Relaxed structures: La3TiAlS7

In La3TiAlS7, one Al atom in 4 was replaced by Si or Sn. All runs used one cell of 48 atoms, in which the atoms and the lattice relaxed.

La3TiAlS7 (P63), spin-polarized, relaxed in PBEsol (doubtful: it relaxed to a cell whose proportions differ from the given one's by over 8%):
{"group": "P6_3", "cell": {"a": 10.188, "c": 5.848}, "sites": [["Al", "2b", "1/3", "2/3", 0.0903], ["La", "6c", 0.1377, 0.7637, 0.509], ["S", "2b", "1/3", "2/3", 0.7136], ["S", "6c", 0.0855, 0.8547, 0.9751], ["S", "6c", 0.1002, 0.5158, 0.2346], ["Ti", "2a", 0, 0, 0.2244]]}

Si substituting for Al in La3TiAlS7 (P63), 1 in 4, spin-polarized, relaxed in r2SCAN:
{"group": "P3", "cell": {"a": 10.274, "c": 12.023}, "sites": [["Al", "1b", "1/3", "2/3", 0.7034], ["Al", "1c", "2/3", "1/3", 0.4544], ["Al", "1c", "2/3", "1/3", 0.9549], ["La", "3d", 0.1362, 0.3732, 0.4942], ["La", "3d", 0.1369, 0.3691, 0.9881], ["La", "3d", 0.3728, 0.2342, 0.7419], ["La", "3d", 0.3731, 0.2319, 0.2471], ["S", "1b", "1/3", "2/3", 0.3768], ["S", "1b", "1/3", "2/3", 0.8869], ["S", "1c", "2/3", "1/3", 0.1389], ["S", "1c", "2/3", "1/3", 0.6381], ["S", "3d", 0.0863, 0.23, 0.7632], ["S", "3d", 0.0894, 0.2332, 0.2721], ["S", "3d", 0.1042, 0.586, 0.6298], ["S", "3d", 0.1135, 0.5872, 0.135], ["S", "3d", 0.2303, 0.1438, 0.0214], ["S", "3d", 0.2337, 0.1464, 0.5117], ["S", "3d", 0.5199, 0.1021, 0.8832], ["S", "3d", 0.52, 0.1026, 0.3823], ["Si", "1b", "1/3", "2/3", 0.2006], ["Ti", "1a", 0, 0, 0.1516], ["Ti", "1a", 0, 0, 0.3909], ["Ti", "1a", 0, 0, 0.6325], ["Ti", "1a", 0, 0, 0.8923]]}

Si substituting for Al in La3TiAlS7 (P63), 1 in 4, spin-polarized, relaxed in PBEsol:
{"group": "P3", "cell": {"a": 10.18, "c": 11.674}, "sites": [["Al", "1b", "1/3", "2/3", 0.7041], ["Al", "1c", "2/3", "1/3", 0.4554], ["Al", "1c", "2/3", "1/3", 0.9562], ["La", "3d", 0.1354, 0.3706, 0.4954], ["La", "3d", 0.1363, 0.3693, 0.9912], ["La", "3d", 0.3718, 0.2327, 0.2483], ["La", "3d", 0.3721, 0.2344, 0.7446], ["S", "1b", "1/3", "2/3", 0.384], ["S", "1b", "1/3", "2/3", 0.8928], ["S", "1c", "2/3", "1/3", 0.145], ["S", "1c", "2/3", "1/3", 0.6442], ["S", "3d", 0.0854, 0.2301, 0.7608], ["S", "3d", 0.0873, 0.2332, 0.2639], ["S", "3d", 0.101, 0.5849, 0.6305], ["S", "3d", 0.1108, 0.5875, 0.1365], ["S", "3d", 0.2316, 0.1459, 0.0155], ["S", "3d", 0.233, 0.1468, 0.51], ["S", "3d", 0.5167, 0.0995, 0.3831], ["S", "3d", 0.5171, 0.0989, 0.8848], ["Si", "1b", "1/3", "2/3", 0.2031], ["Ti", "1a", 0, 0, 0.1427], ["Ti", "1a", 0, 0, 0.3866], ["Ti", "1a", 0, 0, 0.6335], ["Ti", "1a", 0, 0, 0.8897]]}

Sn substituting for Al in La3TiAlS7 (P63), 1 in 4, spin-polarized, relaxed in r2SCAN:
{"group": "P3", "cell": {"a": 10.128, "c": 12.615}, "sites": [["Al", "1a", 0, 0, 0.299], ["Al", "1c", "2/3", "1/3", 0.0493], ["Al", "1c", "2/3", "1/3", 0.5502], ["La", "3d", 0.1074, 0.2958, 0.507], ["La", "3d", 0.11, 0.2961, 0.0188], ["La", "3d", 0.4819, 0.4381, 0.2626], ["La", "3d", 0.489, 0.4471, 0.7601], ["S", "1a", 0, 0, 0.1216], ["S", "1a", 0, 0, 0.6102], ["S", "1c", "2/3", "1/3", 0.3728], ["S", "1c", "2/3", "1/3", 0.8717], ["S", "3d", 0.1037, 0.574, 0.4731], ["S", "3d", 0.1045, 0.573, 0.9732], ["S", "3d", 0.1973, 0.4381, 0.2257], ["S", "3d", 0.1997, 0.4354, 0.7221], ["S", "3d", 0.2338, 0.1436, 0.37], ["S", "3d", 0.2466, 0.1479, 0.8774], ["S", "3d", 0.4316, 0.1924, 0.6209], ["S", "3d", 0.4332, 0.1898, 0.1213], ["Sn", "1a", 0, 0, 0.7977], ["Ti", "1b", "1/3", "2/3", 0.1003], ["Ti", "1b", "1/3", "2/3", 0.3501], ["Ti", "1b", "1/3", "2/3", 0.5993], ["Ti", "1b", "1/3", "2/3", 0.8493]]}

Sn substituting for Al in La3TiAlS7 (P63), 1 in 4, spin-polarized, relaxed in PBEsol:
{"group": "P3", "cell": {"a": 10.005, "c": 12.348}, "sites": [["Al", "1b", "1/3", "2/3", 0.2992], ["Al", "1c", "2/3", "1/3", 0.0497], ["Al", "1c", "2/3", "1/3", 0.5504], ["La", "3d", 0.1457, 0.7747, 0.5069], ["La", "3d", 0.1489, 0.7782, 0.0181], ["La", "3d", 0.375, 0.1563, 0.76], ["La", "3d", 0.3765, 0.1497, 0.2623], ["S", "1b", "1/3", "2/3", 0.1186], ["S", "1b", "1/3", "2/3", 0.6066], ["S", "1c", "2/3", "1/3", 0.3698], ["S", "1c", "2/3", "1/3", 0.8689], ["S", "3d", 0.0819, 0.5158, 0.8782], ["S", "3d", 0.0919, 0.865, 0.2269], ["S", "3d", 0.0956, 0.5205, 0.3701], ["S", "3d", 0.0969, 0.8675, 0.723], ["S", "3d", 0.2269, 0.0931, 0.9739], ["S", "3d", 0.2282, 0.0918, 0.4744], ["S", "3d", 0.5209, 0.4252, 0.1213], ["S", "3d", 0.5235, 0.4294, 0.6209], ["Sn", "1b", "1/3", "2/3", 0.7981], ["Ti", "1a", 0, 0, 0.1004], ["Ti", "1a", 0, 0, 0.3504], ["Ti", "1a", 0, 0, 0.5991], ["Ti", "1a", 0, 0, 0.8492]]}

Sn substituting for Al in La3TiAlS7 (P63), 1 in 4, spin-polarized, relaxed in HSE06:
{"group": "P3", "cell": {"a": 10.097, "c": 12.591}, "sites": [["Al", "1b", "1/3", "2/3", 0.2983], ["Al", "1c", "2/3", "1/3", 0.0488], ["Al", "1c", "2/3", "1/3", 0.5496], ["La", "3d", 0.1437, 0.7732, 0.5054], ["La", "3d", 0.1461, 0.7769, 0.0189], ["La", "3d", 0.3747, 0.1543, 0.7598], ["La", "3d", 0.3762, 0.1477, 0.2614], ["S", "1b", "1/3", "2/3", 0.1207], ["S", "1b", "1/3", "2/3", 0.6098], ["S", "1c", "2/3", "1/3", 0.3717], ["S", "1c", "2/3", "1/3", 0.8707], ["S", "3d", 0.0876, 0.5183, 0.8778], ["S", "3d", 0.0934, 0.8616, 0.2269], ["S", "3d", 0.0973, 0.8647, 0.722], ["S", "3d", 0.0999, 0.5222, 0.3706], ["S", "3d", 0.2315, 0.0927, 0.4737], ["S", "3d", 0.2316, 0.0941, 0.9737], ["S", "3d", 0.5226, 0.4226, 0.1216], ["S", "3d", 0.5248, 0.4263, 0.6214], ["Sn", "1b", "1/3", "2/3", 0.7974], ["Ti", "1a", 0, 0, 0.1021], ["Ti", "1a", 0, 0, 0.3473], ["Ti", "1a", 0, 0, 0.599], ["Ti", "1a", 0, 0, 0.8532]]}
